Relaxed structures: SmLa2O4Cl

In SmLa2O4Cl, every Sm atom was replaced by Y, Gd or Er. Each began in the structure of SmLa2O4Cl, and the atoms and the lattice relaxed within its symmetry.

SmLa2O4Cl (P4/mmm), spin-polarized, unstable to distortion according to a learned potential, relaxed in r2SCAN (VASP):
{"group": "P4/mmm", "cell": {"a": 4.023, "c": 9.221}, "sites": [["Cl", "1b", 0, 0, 0.5], ["La", "2h", 0.5, 0.5, 0.2685], ["O", "4i", 0, 0.5, 0.1535], ["Sm", "1a", 0, 0, 0]]}

SmLa2O4Cl (P4/mmm), spin-polarized, unstable to distortion according to a learned potential, relaxed in HSE12s (our DFT code):
{"group": "P4/mmm", "cell": {"a": 4.014, "c": 9.306}, "sites": [["Cl", "1b", 0, 0, 0.5], ["La", "2h", 0.5, 0.5, 0.2641], ["O", "4i", 0, 0.5, 0.1515], ["Sm", "1a", 0, 0, 0]]}

YLa2O4Cl (P4/mmm), unstable to distortion according to a learned potential, relaxed in SOGGA (VASP):
{"group": "P4/mmm", "cell": {"a": 3.942, "c": 9.004}, "sites": [["Cl", "1b", 0, 0, 0.5], ["La", "2h", 0.5, 0.5, 0.2699], ["O", "4i", 0, 0.5, 0.15], ["Y", "1a", 0, 0, 0]]}

YLa2O4Cl (P4/mmm), unstable to distortion according to a learned potential, relaxed in r2SCAN (VASP):
{"group": "P4/mmm", "cell": {"a": 3.988, "c": 9.153}, "sites": [["Cl", "1b", 0, 0, 0.5], ["La", "2h", 0.5, 0.5, 0.2669], ["O", "4i", 0, 0.5, 0.1492], ["Y", "1a", 0, 0, 0]]}

YLa2O4Cl (P4/mmm), unstable to distortion according to a learned potential, relaxed in HSE06 (our DFT code):
{"group": "P4/mmm", "cell": {"a": 3.988, "c": 9.254}, "sites": [["Cl", "1b", 0, 0, 0.5], ["La", "2h", 0.5, 0.5, 0.2625], ["O", "4i", 0, 0.5, 0.1474], ["Y", "1a", 0, 0, 0]]}

YLa2O4Cl (P4/mmm), unstable to distortion according to a learned potential, relaxed in HSE12s (our DFT code):
{"group": "P4/mmm", "cell": {"a": 3.978, "c": 9.229}, "sites": [["Cl", "1b", 0, 0, 0.5], ["La", "2h", 0.5, 0.5, 0.2627], ["O", "4i", 0, 0.5, 0.1474], ["Y", "1a", 0, 0, 0]]}

GdLa2O4Cl (P4/mmm), spin-polarized, unstable to distortion according to a learned potential, relaxed in SOGGA (VASP):
{"group": "P4/mmm", "cell": {"a": 3.966, "c": 9.038}, "sites": [["Cl", "1b", 0, 0, 0.5], ["Gd", "1a", 0, 0, 0], ["La", "2h", 0.5, 0.5, 0.2707], ["O", "4i", 0, 0.5, 0.1526]]}

GdLa2O4Cl (P4/mmm), spin-polarized, unstable to distortion according to a learned potential, relaxed in r2SCAN (VASP):
{"group": "P4/mmm", "cell": {"a": 4.013, "c": 9.186}, "sites": [["Cl", "1b", 0, 0, 0.5], ["Gd", "1a", 0, 0, 0], ["La", "2h", 0.5, 0.5, 0.2678], ["O", "4i", 0, 0.5, 0.1518]]}

GdLa2O4Cl (P4/mmm), spin-polarized, unstable to distortion according to a learned potential, relaxed in HSE06 (our DFT code):
{"group": "P4/mmm", "cell": {"a": 4.016, "c": 9.299}, "sites": [["Cl", "1b", 0, 0, 0.5], ["Gd", "1a", 0, 0, 0], ["La", "2h", 0.5, 0.5, 0.2633], ["O", "4i", 0, 0.5, 0.1502]]}

GdLa2O4Cl (P4/mmm), spin-polarized, unstable to distortion according to a learned potential, relaxed in HSE12s (our DFT code):
{"group": "P4/mmm", "cell": {"a": 4.008, "c": 9.276}, "sites": [["Cl", "1b", 0, 0, 0.5], ["Gd", "1a", 0, 0, 0], ["La", "2h", 0.5, 0.5, 0.2635], ["O", "4i", 0, 0.5, 0.1503]]}

ErLa2O4Cl (P4/mmm), spin-polarized, not the ground state, unstable to distortion according to a learned potential, relaxed in SOGGA (VASP):
{"group": "P4/mmm", "cell": {"a": 3.934, "c": 8.993}, "sites": [["Cl", "1b", 0, 0, 0.5], ["Er", "1a", 0, 0, 0], ["La", "2h", 0.5, 0.5, 0.27], ["O", "4i", 0, 0.5, 0.1496]]}

ErLa2O4Cl (P4/mmm), spin-polarized, not the ground state, unstable to distortion according to a learned potential, relaxed in r2SCAN (VASP):
{"group": "P4/mmm", "cell": {"a": 3.976, "c": 9.147}, "sites": [["Cl", "1b", 0, 0, 0.5], ["Er", "1a", 0, 0, 0], ["La", "2h", 0.5, 0.5, 0.2665], ["O", "4i", 0, 0.5, 0.1481]]}

ErLa2O4Cl (P4/mmm), spin-polarized, not the ground state, unstable to distortion according to a learned potential, relaxed in HSE06 (our DFT code):
{"group": "P4/mmm", "cell": {"a": 3.981, "c": 9.238}, "sites": [["Cl", "1b", 0, 0, 0.5], ["Er", "1a", 0, 0, 0], ["La", "2h", 0.5, 0.5, 0.2622], ["O", "4i", 0, 0.5, 0.1467]]}

ErLa2O4Cl (P4/mmm), spin-polarized, not the ground state, unstable to distortion according to a learned potential, relaxed in HSE12s (our DFT code):
{"group": "P4/mmm", "cell": {"a": 3.972, "c": 9.22}, "sites": [["Cl", "1b", 0, 0, 0.5], ["Er", "1a", 0, 0, 0], ["La", "2h", 0.5, 0.5, 0.2628], ["O", "4i", 0, 0.5, 0.1471]]}
